Relaxed structures: YRu3Al2

In YRu3Al2, one Al atom in 12 was replaced by Sb or Bi. All runs used one cell of 36 atoms, in which the atoms and the lattice relaxed.

YRu3Al2 (P6/mmm), relaxed in PBEsol (VASP):
{"group": "P6/mmm", "cell": {"a": 5.413, "c": 3.915}, "sites": [["Al", "2c", "1/3", "2/3", 0], ["Ru", "3g", 0, 0.5, 0.5], ["Y", "1a", 0, 0, 0]]}

Sb substituting for Al in YRu3Al2 (P6/mmm), 1 in 12, relaxed in PBEsol (VASP):
{"group": "R32", "cell": {"a": 9.427, "c": 23.545}, "sites": [["Al", "3b", 0, 0, 0.5], ["Al", "6c", 0, 0, 0.1655], ["Al", "6c", 0, 0, 0.3321], ["Al", "9d", 0, 0.662, 0], ["Al", "9e", 0, 0.673, 0.5], ["Ru", "18f", 0.0006, 0.8357, 0.5839], ["Ru", "18f", 0.0008, 0.828, 0.9154], ["Ru", "18f", 0.001, 0.8343, 0.7509], ["Sb", "3a", 0, 0, 0], ["Y", "9d", 0, 0.3372, 0], ["Y", "9e", 0, 0.3365, 0.5]]}

Bi substituting for Al in YRu3Al2 (P6/mmm), 1 in 12, relaxed in PBEsol (VASP):
{"group": "R32", "cell": {"a": 9.437, "c": 23.651}, "sites": [["Al", "3a", 0, 0, 0], ["Al", "6c", 0, 0, 0.1685], ["Al", "6c", 0, 0, 0.3334], ["Al", "9d", 0, 0.6768, 0], ["Al", "9e", 0, 0.6638, 0.5], ["Bi", "3b", 0, 0, 0.5], ["Ru", "18f", 0.0009, 0.8366, 0.0844], ["Ru", "18f", 0.0015, 0.8337, 0.2507], ["Ru", "18f", 0.0017, 0.827, 0.4134], ["Y", "9d", 0, 0.338, 0], ["Y", "9e", 0, 0.341, 0.5]]}
